Monoclinic W2VSi6 from first principles

This crystal was derived from W2MoSi6 (C2/m; itself made from WSi2 by substitution) by replacing Mo by V.

How was it computed?
Structure relaxed by PBE in the program Quantum ESPRESSO. Relaxed separately: the machine-learned potential PET-OMat-S.

Computing times, on virtual CPUs of a shared server
Method | k-points | One run
PBE (Quantum ESPRESSO) | 10×10×3 | 2.4 min on 8 CPUs
PET-OMat-S | n/a | under 1 s on 1 CPU
One run is the wall time to compute the 9-atom cell from scratch, at fixed geometry with those k-points, plus any analysis of its bands, orbitals and charges, which differs between methods.

The density of states is a broadened average over interpolated bands, and can be 20% or more from the value at the Fermi level itself.

Where are the atoms?
The crystal is monoclinic (C2/m). Its primitive cell in JSON:
{"lattice_angstrom": [[1.5977, -1.6019, 3.9234], [1.5977, 1.6019, 3.9234], [-9.5856, 0.0, -0.0001]], "species": ["Si", "Si", "Si", "Si", "Si", "Si", "V", "W", "W"], "fractional": [[0.3325, 0.3325, 0.4427], [0.6675, 0.6675, 0.5573], [0.3379, 0.3379, 0.7855], [0.6662, 0.6662, 0.8931], [0.3338, 0.3338, 0.1069], [0.6621, 0.6621, 0.2145], [0.0, 0.0, 0.0], [0.9993, 0.9993, 0.3329], [0.0007, 0.0007, 0.6671]]}

What does the calculation predict?
Property | Method and value
Formation energy (eV/atom) | PBE gives −0.372, PET-OMat-S gives −0.368
Volume per atom (Å³) | PBE gives 13.39, PET-OMat-S gives 13.43
Bulk modulus (GPa) | PET-OMat-S gives 198
Density of states at E_F (states/eV per atom) | PBE gives 0.32

It has no band gap in PBE, and the states at the Fermi level are mainly W d and V d.

What is known of its stability?
At 0 K, PET-OMat-S finds no imaginary vibration in a supercell of 36 atoms.